Computed properties of Ti4CuGaN2 (P-6m2)

The starting structure is a calculated one from the Open Quantum Materials Database.

Method
We optimised the atoms and lattice with plane-wave r2SCAN in our DFT code, keeping the symmetry. We then ran the hybrid HSE06 (our DFT code) on the result. For comparison we relaxed it with PBEsol (our DFT code) and the machine-learned potential PET-OMat-S.

Computing times, on virtual CPUs of a shared AMD EPYC server
Method | k-points | One run
r2SCAN (our DFT code) | 14×14×3 | 56 s on 1 CPU
r2SCAN (VASP) | 14×14×3 | not given
PBEsol (our DFT code) | 14×14×3 | 36 s on 1 CPU
r2SCAN (our DFT code, second run) | 14×14×3 | 36 s on 1 CPU
HSE06 (our DFT code) | 13×13×3 | 41 s on 8 CPUs
PET-OMat-S | n/a | under 1 s on 1 CPU
One run is the wall time to compute the 8-atom cell from scratch, at fixed geometry with those k-points, plus any analysis of its bands, orbitals and charges, which differs between methods.

HSE06 tends to make a metal's bands too wide and its moments too large, so a GGA is often nearer to measurement. The density of states is a broadened average over interpolated bands, and can be 20% or more from the value at the Fermi level itself.

Structure
Hexagonal, P-6m2 (No. 187), with a = 2.984 Å, c = 13.110 Å
N 2h (1/3, 2/3, 0.2466)
Ti 2i (2/3, 1/3, 0.3349), 2g (0, 0, 0.1587)
Cu 1e (2/3, 1/3, 0)
Ga 1b (0, 0, 1/2)

Stability
At 0 K, PBEsol finds no imaginary vibration at the zone centre.

Properties
Formation energy (eV/atom): r2SCAN gives −1.166, PBEsol gives −1.172, PET-OMat-S gives −1.087
Volume per atom (Å³): r2SCAN gives 12.64, PBEsol gives 12.41, PET-OMat-S gives 12.88
Bulk modulus (GPa): PBEsol gives 170, PET-OMat-S gives 147
Density of states at E_F (states/eV per atom): r2SCAN gives 0.51, HSE06 gives 0.38, PBEsol gives 0.60
Shear modulus (GPa): PBEsol gives 67, PET-OMat-S gives 82
Debye temperature from elasticity (K): PBEsol gives 485, PET-OMat-S gives 536
Highest phonon at Γ (cm⁻¹): PBEsol gives 614, PET-OMat-S gives 597

It has no band gap in r2SCAN, and the states at the Fermi level are mainly Ti d. It has none in HSE06 either.